Monoclinic C10H6Al2F4N4 from first principles

C10H6Al2F4N4 was built from C10H6B2F4N4 (C2/m) by replacing B by Al.

Method
We optimised the atoms and lattice with plane-wave HSE06+D3 in VASP, keeping the symmetry. We then ran r2SCAN+rVV10 (VASP) on the result. For comparison we relaxed it with r2SCAN+D3(BJ) (our DFT code).

Computing times, on virtual CPUs of a shared AMD EPYC server
Method | k-points | One run
HSE06+D3 (VASP) | 3×3×3 | not given
r2SCAN+D3(BJ) (our DFT code) | 3×3×4 | 43 s on 1 CPU
r2SCAN+rVV10 (VASP) | 3×3×4 | not given
HISS (our DFT code) | 3×3×3 | 80 s on 2 CPUs
HSE06+BSE (VASP) | 3×3×5 | not given
One run is the wall time to compute the 26-atom cell from scratch, at fixed geometry with those k-points, plus any analysis of its bands, orbitals and charges, which differs between methods. Semilocal runs correct the energies, forces and stresses of HSE06+D3 (VASP) and HISS (our DFT code) for a coarse k-mesh, and a single run's time leaves them out. The time of a method with +BSE in its name includes its semilocal bands and screening, but not the run whose gap it borrows.

An atom moved by 0.8 Å as the cell relaxed, so its bonds may not be those that it was built with. The formation energy's elemental references include diamond-cubic C. HSE06+D3 (VASP): In tests on layered crystals, this functional mostly had a layer's own lattice within 1%, but put the layers 2 to 3% too far apart. The HSE06+D3 k-mesh is coarse, which can put its gap about 0.05 eV off.

Structure
{"space_group": "C2/m (No. 12)", "abc_angstrom": [11.267, 9.633, 5.839], "angles": [90, 98.15, 90], "sites": [["H", "8j", 0.1606, 0.2235, 0.1313], ["H", "4i", 0.3742, 0, 0.578], ["Al", "4h", 0, 0.1894, 0.5], ["C", "4i", 0.6749, 0, 0.2788], ["C", "4i", 0.7338, 0, 0.1225], ["C", "4i", 0.1937, 0, 0.0556], ["C", "8j", 0.1485, 0.1142, 0.1616], ["N", "8j", 0.0817, 0.0707, 0.3185], ["F", "8j", 0.4052, 0.2131, 0.3248]]}

Stability
At 0 K, rVV10 in our DFT code finds no imaginary vibration at the zone centre.

Properties
Method | Band gap (eV) | Formation energy (eV/atom) | Volume per atom (Å³) | Harmonic-mean electron mass (m_e)
HSE06+D3 | 4.90 | n/a | 12.06 | 2.813
r2SCAN+D3(BJ) | 3.92 | −0.627 | 11.60 | 3.040
r2SCAN+rVV10 | 4.03 | n/a | n/a | n/a

In HSE06+D3 the gap is nearly direct; the valence edge is mainly C p and N p. Excitons were added by the Bethe-Salpeter equation (HSE06+BSE, in VASP), on PBEsol bands moved rigidly to the gap of HSE06+D3. In tests, such excitons' binding energies lay up to 35% above those of published calculations. The ions are held still. In a polar crystal their screening weakens the real binding, at times severalfold if it is well under 1 eV. The equation's k-mesh and limited bands can put its refractive index 5% off, or 10% near the absorption edge. HSE06's gap is often 1 to 3 eV too narrow in a wide-gap crystal, and about 1 eV in a thin film, which puts the excitons too low by as much, and an index up to 15% too high. In HSE06+BSE, the lowest direct exciton's binding energy is 1.56 eV, the lowest bright exciton's energy is 3.48 eV and the mean refractive index at 589 nm is 1.76. The binding energy counts from the smallest direct gap, and that exciton is dark or weak.